Relaxed structures: Li3H3N2

In Li3H3N2, every N atom was replaced by P or As. Each began in the structure of Li3H3N2, and the atoms and the lattice relaxed within its symmetry.

Li3H3N2 (Pm), relaxed in r2SCAN (our DFT code):
{"group": "Pm", "cell": {"a": 3.686, "b": 3.4, "c": 5.173, "beta": 90.29}, "sites": [["H", "1b", 0.1426, 0.5, 0.6149], ["H", "2c", 0.424, 0.2316, 0.3177], ["Li", "1a", 0.0019, 0, 0.0036], ["Li", "1a", 0.8398, 0, 0.5691], ["Li", "1b", 0.4954, 0.5, 0.922], ["N", "1a", 0.5281, 0, 0.2166], ["N", "1b", 0.9723, 0.5, 0.7722]]}

Li3H3N2 (Pm), relaxed in N12 (VASP):
{"group": "Pm", "cell": {"a": 3.669, "b": 3.383, "c": 5.163, "beta": 90.1}, "sites": [["H", "1b", 0.1419, 0.5, 0.6148], ["H", "2c", 0.4245, 0.2318, 0.3167], ["Li", "1a", 0.001, 0, 0.0039], ["Li", "1a", 0.8368, 0, 0.57], ["Li", "1b", 0.496, 0.5, 0.9212], ["N", "1a", 0.5291, 0, 0.2186], ["N", "1b", 0.9743, 0.5, 0.7718]]}

Li3H3N2 (Pm), relaxed in r2SCAN+D4 (our DFT code):
{"group": "Pm", "cell": {"a": 3.668, "b": 3.388, "c": 5.14, "beta": 90.02}, "sites": [["H", "1b", 0.1472, 0.5, 0.6139], ["H", "2c", 0.4219, 0.2323, 0.3195], ["Li", "1a", 0.0019, 0, 0.0032], ["Li", "1a", 0.8412, 0, 0.5672], ["Li", "1b", 0.4954, 0.5, 0.9228], ["N", "1a", 0.5252, 0, 0.2167], ["N", "1b", 0.9732, 0.5, 0.771]]}

Li3H3P2 (Pm), unstable to distortion according to a learned potential, relaxed in PBEsol (our DFT code):
{"group": "Pm", "cell": {"a": 4.588, "b": 4.281, "c": 5.656, "beta": 91.05}, "sites": [["H", "1b", 0.9778, 0.5, 0.4889], ["H", "2c", 0.4609, 0.2426, 0.5875], ["Li", "1a", 0.9727, 0, 0.4824], ["Li", "1a", 0.9951, 0, 0.0035], ["Li", "1b", 0.4815, 0.5, 0.1199], ["P", "1a", 0.4947, 0, 0.7629], ["P", "1b", 0.9843, 0.5, 0.2335]]}

Li3H3P2 (Pm), unstable to distortion according to a learned potential, relaxed in N12 (VASP):
{"group": "Pm", "cell": {"a": 4.567, "b": 4.259, "c": 5.717, "beta": 90.67}, "sites": [["H", "1b", 0.9803, 0.5, 0.478], ["H", "2c", 0.4629, 0.2399, 0.5964], ["Li", "1a", 0.968, 0, 0.4751], ["Li", "1a", 0.9952, 0, 0.0017], ["Li", "1b", 0.48, 0.5, 0.1239], ["P", "1a", 0.4969, 0, 0.7643], ["P", "1b", 0.9818, 0.5, 0.2303]]}

Li3H3As2 (Pm), unstable to distortion according to a learned potential, relaxed in PBEsol (our DFT code):
{"group": "Pm", "cell": {"a": 4.799, "b": 4.418, "c": 5.765, "beta": 92.94}, "sites": [["As", "1a", 0.5145, 0, 0.7681], ["As", "1b", 0.9757, 0.5, 0.2233], ["H", "1b", 0.9967, 0.5, 0.4914], ["H", "2c", 0.4462, 0.2481, 0.5862], ["Li", "1a", 0.0197, 0, 0.9994], ["Li", "1a", 0.9583, 0, 0.4772], ["Li", "1b", 0.4708, 0.5, 0.1341]]}

Li3H3As2 (Pm), unstable to distortion according to a learned potential, relaxed in N12 (VASP):
{"group": "Pm", "cell": {"a": 4.816, "b": 4.431, "c": 5.84, "beta": 92.09}, "sites": [["As", "1a", 0.5128, 0, 0.7685], ["As", "1b", 0.9715, 0.5, 0.2193], ["H", "1b", 0.9961, 0.5, 0.4807], ["H", "2c", 0.4566, 0.2443, 0.5904], ["Li", "1a", 0.0161, 0, 0.9953], ["Li", "1a", 0.9495, 0, 0.4707], ["Li", "1b", 0.4688, 0.5, 0.1509]]}

Li3H3As2 (Pm), unstable to distortion according to a learned potential, relaxed in r2SCAN+D4 (our DFT code):
{"group": "Pm", "cell": {"a": 4.799, "b": 4.447, "c": 5.869, "beta": 91.41}, "sites": [["As", "1a", 0.5051, 0, 0.7658], ["As", "1b", 0.977, 0.5, 0.2245], ["H", "1b", 0.9849, 0.5, 0.4846], ["H", "2c", 0.4569, 0.2448, 0.5886], ["Li", "1a", 0.0063, 0, 0.0001], ["Li", "1a", 0.9664, 0, 0.4783], ["Li", "1b", 0.4745, 0.5, 0.1357]]}
